Relaxed structures: MnFe3

Biaxial strain was applied to MnFe3 in the (001) plane. Positive strain is tensile. Indices refer to the conventional cell of the ordered crystal (C2/m). On the cubic axes of the simpler crystal in which Mn and Fe aren't told apart, (001) is of the type {311}. The atoms and the rest of the lattice relaxed, so that the only stress is the imposed one.

MnFe3 (C2/m), spin-polarized, relaxed in PBE (VASP) (doubtful):
{"group": "C2/m", "cell": {"a": 8.294, "b": 2.475, "c": 4.356, "beta": 99.49}, "sites": [["Fe", "2b", 0, 0.5, 0], ["Fe", "4i", 0.2468, 0.5, 0.7478], ["Mn", "2c", 0, 0, 0.5]]}

MnFe3 (C2/m), -1% biaxial strain in the (001) plane, spin-polarized, relaxed in PBE (VASP) (doubtful):
{"group": "C2/m", "cell": {"a": 8.211, "b": 2.45, "c": 4.371, "beta": 99.07}, "sites": [["Fe", "2b", 0, 0.5, 0], ["Fe", "4i", 0.2472, 0.5, 0.7478], ["Mn", "2c", 0, 0, 0.5]]}

MnFe3 (C2/m), +1% biaxial strain in the (001) plane, spin-polarized, relaxed in PBE (VASP) (doubtful):
{"group": "C2/m", "cell": {"a": 8.377, "b": 2.5, "c": 4.341, "beta": 99.95}, "sites": [["Fe", "2b", 0, 0.5, 0], ["Fe", "4i", 0.2464, 0.5, 0.7476], ["Mn", "2c", 0, 0, 0.5]]}

MnFe3 (C2/m), +2% biaxial strain in the (001) plane, spin-polarized, relaxed in PBE (VASP) (doubtful):
{"group": "C2/m", "cell": {"a": 8.46, "b": 2.525, "c": 4.325, "beta": 100.48}, "sites": [["Fe", "2b", 0, 0.5, 0], ["Fe", "4i", 0.2462, 0.5, 0.7472], ["Mn", "2c", 0, 0, 0.5]]}

MnFe3 (C2/m), +2% biaxial strain in the (001) plane, other dimensions held, spin-polarized, relaxed in PBE (VASP) (doubtful):
{"group": "C2/m", "cell": {"a": 8.46, "b": 2.525, "c": 4.358, "beta": 99.68}, "sites": [["Fe", "2b", 0, 0.5, 0], ["Fe", "4i", 0.2462, 0.5, 0.7477], ["Mn", "2c", 0, 0, 0.5]]}
